Relaxed structures: CaTiF6

In CaTiF6, every Ti atom was replaced by Ge or Hf. Each began in the structure of CaTiF6, and the atoms and the lattice relaxed within its symmetry.

CaHfF6 (Fm-3m), relaxed in HSE06 (VASP) (doubtful: two programs disagree under PBEsol):
{"group": "Fm-3m", "cell": {"a": 8.513}, "sites": [["Ca", "4a", 0, 0, 0], ["F", "24e", 0, 0, 0.2661], ["Hf", "4b", 0, 0, 0.5]]}

CaGeF6 (Fm-3m), held on the lattice of CaTiF6, relaxed in HSE06 (VASP):
{"group": "Fm-3m", "cell": {"a": 8.265}, "sites": [["Ca", "4a", 0, 0, 0], ["F", "24e", 0, 0, 0.2809], ["Ge", "4b", 0, 0, 0.5]]}

CaGeF6 (Fm-3m), held on the lattice of CaTiF6, relaxed in PBEsol (VASP):
{"group": "Fm-3m", "cell": {"a": 8.233}, "sites": [["Ca", "4a", 0, 0, 0], ["F", "24e", 0, 0, 0.2786], ["Ge", "4b", 0, 0, 0.5]]}

CaGeF6 (Fm-3m), held on the lattice of CaTiF6, relaxed in r2SCAN (VASP):
{"group": "Fm-3m", "cell": {"a": 8.258}, "sites": [["Ca", "4a", 0, 0, 0], ["F", "24e", 0, 0, 0.28], ["Ge", "4b", 0, 0, 0.5]]}
